Tetragonal ZrNbPt2Pd4 from first principles

ZrNbPt2Pd4 was built from HfPtPd2 (P4/mmm) by replacing 50% of the Hf by Zr in an ordered pattern, then replacing Hf by Nb.

r2SCAN: meta-GGA DFT (VASP), gave the structure
HSE06: hybrid DFT (VASP), at the r2SCAN geometry
PBEsol: plane-wave DFT (GPAW), relaxed for itself
SevenNet-0: machine-learned potential, relaxed for itself

Computing times, on virtual CPUs of a shared Intel Xeon server
Method | k-points | One run
r2SCAN (VASP) | 7×7×9 | not given
PBEsol (GPAW) | 7×7×9 | 2 min on 4 CPUs
TM (VASP) | 7×7×9 | not given
TPSS (VASP) | 7×7×9 | not given
HSE06 (VASP) | 6×6×8 | not given
SevenNet-0 | n/a | under 1 s on 1 CPU
One run is the wall time to compute the 8-atom cell from scratch, at fixed geometry with those k-points, plus any analysis of its bands, orbitals and charges, which differs between methods. HSE06 (VASP) takes its exact exchange from every second k-point along each axis.

Optical values are for the mean permittivity over polarisations, from direct transitions, broadened by 0.1 eV or more, and lack excitons, local fields and phonons. They have a k-mesh of their own (12×12×16), which can leave them a few per cent off. Free electrons have Gaussian fillings of 0.2 eV here, and an assumed damping of 0.1 eV. In tests on known metals, the reflectance of orange or red light was typically 5 points off, but up to 30 in coloured ones such as copper and gold. In tests on known crystals, the index and extinction at 193 nm were typically 0.1 off, and at times 0.6. HSE06 tends to make a metal's bands too wide and its moments too large, so a GGA is often nearer to measurement. The density of states is a broadened average over interpolated bands, and can be 20% or more from the value at the Fermi level itself.

The crystal is tetragonal (P4/mmm). Its primitive cell in extended XYZ format, in Å:
8
Lattice="0 -3.9479 3.9479 0 3.9479 3.9479 -4.0551 0 0" pbc="T T T"
Pd -2.028 -1.948 3.948
Pd -2.028 1.948 3.948
Pd -2.028 0 2
Pd -2.028 0 5.896
Zr 0 0 0
Nb 0 0 3.948
Pt 0 1.974 1.974
Pt 0 -1.974 1.974

Property | Method and value
Formation energy (eV/atom) | r2SCAN gives −0.677, PBEsol gives −0.664, SevenNet-0 gives −0.706
Volume per atom (Å³) | r2SCAN gives 15.80, PBEsol gives 15.45, SevenNet-0 gives 16.20
Reflectance at 589 nm (%) | r2SCAN gives 61.7, PBEsol gives 60.0
Refractive index at 589 nm | r2SCAN gives 5.29, PBEsol gives 4.90
Extinction coefficient at 193 nm | r2SCAN gives 2.09, PBEsol gives 1.97
Bulk modulus (GPa) | SevenNet-0 gives 203
Density of states at E_F (states/eV per atom) | r2SCAN gives 0.80, HSE06 gives 0.41, PBEsol gives 0.92

It has no band gap in r2SCAN, and the states at the Fermi level are mainly Nb d and Pd d. It has none in HSE06 either.

At 0 K, SevenNet-0 finds no imaginary vibration in a supercell of 64 atoms.